Relaxed structures: Cu2SSe

Biaxial strain was applied to Cu2SSe in the (0001) plane. Positive strain is tensile. Indices refer to the conventional cell of the ordered crystal (P3m1). The atoms and the rest of the lattice relaxed, so that the only stress is the imposed one.

Cu2SSe (P3m1), relaxed in PBEsol (VASP):
{"group": "P3m1", "cell": {"a": 3.807, "c": 16.835}, "sites": [["Cu", "1b", "1/3", "2/3", 0.0907], ["Cu", "1b", "1/3", "2/3", 0.3784], ["Cu", "1b", "1/3", "2/3", 0.7421], ["Cu", "1c", "2/3", "1/3", 0.2829], ["Cu", "1c", "2/3", "1/3", 0.624], ["Cu", "1c", "2/3", "1/3", 0.8949], ["S", "1a", 0, 0, 0.058], ["S", "1a", 0, 0, 0.9323], ["S", "1c", "2/3", "1/3", 0.7585], ["Se", "1a", 0, 0, 0.4298], ["Se", "1a", 0, 0, 0.5732], ["Se", "1b", "1/3", "2/3", 0.2352]]}

Cu2SSe (P3m1), -0.75% biaxial strain in the (0001) plane, relaxed in PBEsol (VASP):
{"group": "P3m1", "cell": {"a": 3.778, "c": 16.912}, "sites": [["Cu", "1b", "1/3", "2/3", 0.0911], ["Cu", "1b", "1/3", "2/3", 0.3775], ["Cu", "1b", "1/3", "2/3", 0.7391], ["Cu", "1c", "2/3", "1/3", 0.2842], ["Cu", "1c", "2/3", "1/3", 0.6257], ["Cu", "1c", "2/3", "1/3", 0.895], ["S", "1a", 0, 0, 0.0577], ["S", "1a", 0, 0, 0.9326], ["S", "1c", "2/3", "1/3", 0.7595], ["Se", "1a", 0, 0, 0.4301], ["Se", "1a", 0, 0, 0.573], ["Se", "1b", "1/3", "2/3", 0.2346]]}

Cu2SSe (P3m1), -1.5% biaxial strain in the (0001) plane, relaxed in PBEsol (VASP):
{"group": "P3m1", "cell": {"a": 3.749, "c": 17.003}, "sites": [["Cu", "1b", "1/3", "2/3", 0.0915], ["Cu", "1b", "1/3", "2/3", 0.3766], ["Cu", "1b", "1/3", "2/3", 0.7362], ["Cu", "1c", "2/3", "1/3", 0.2857], ["Cu", "1c", "2/3", "1/3", 0.6273], ["Cu", "1c", "2/3", "1/3", 0.895], ["S", "1a", 0, 0, 0.0574], ["S", "1a", 0, 0, 0.9328], ["S", "1c", "2/3", "1/3", 0.7604], ["Se", "1a", 0, 0, 0.4304], ["Se", "1a", 0, 0, 0.5729], ["Se", "1b", "1/3", "2/3", 0.234]]}

Cu2SSe (P3m1), -2.25% biaxial strain in the (0001) plane, relaxed in PBEsol (VASP):
{"group": "P3m1", "cell": {"a": 3.721, "c": 17.099}, "sites": [["Cu", "1b", "1/3", "2/3", 0.0921], ["Cu", "1b", "1/3", "2/3", 0.3756], ["Cu", "1b", "1/3", "2/3", 0.7334], ["Cu", "1c", "2/3", "1/3", 0.2869], ["Cu", "1c", "2/3", "1/3", 0.6288], ["Cu", "1c", "2/3", "1/3", 0.8948], ["S", "1a", 0, 0, 0.0571], ["S", "1a", 0, 0, 0.9331], ["S", "1c", "2/3", "1/3", 0.7613], ["Se", "1a", 0, 0, 0.4307], ["Se", "1a", 0, 0, 0.5728], ["Se", "1b", "1/3", "2/3", 0.2334]]}

Cu2SSe (P3m1), -2.25% biaxial strain in the (0001) plane, other dimensions held, relaxed in PBEsol (VASP):
{"group": "P3m1", "cell": {"a": 3.721, "c": 16.835}, "sites": [["Cu", "1b", "1/3", "2/3", 0.0916], ["Cu", "1b", "1/3", "2/3", 0.3765], ["Cu", "1b", "1/3", "2/3", 0.7338], ["Cu", "1c", "2/3", "1/3", 0.2867], ["Cu", "1c", "2/3", "1/3", 0.6277], ["Cu", "1c", "2/3", "1/3", 0.8954], ["S", "1a", 0, 0, 0.0578], ["S", "1a", 0, 0, 0.9326], ["S", "1c", "2/3", "1/3", 0.7611], ["Se", "1a", 0, 0, 0.4303], ["Se", "1a", 0, 0, 0.5732], ["Se", "1b", "1/3", "2/3", 0.2334]]}
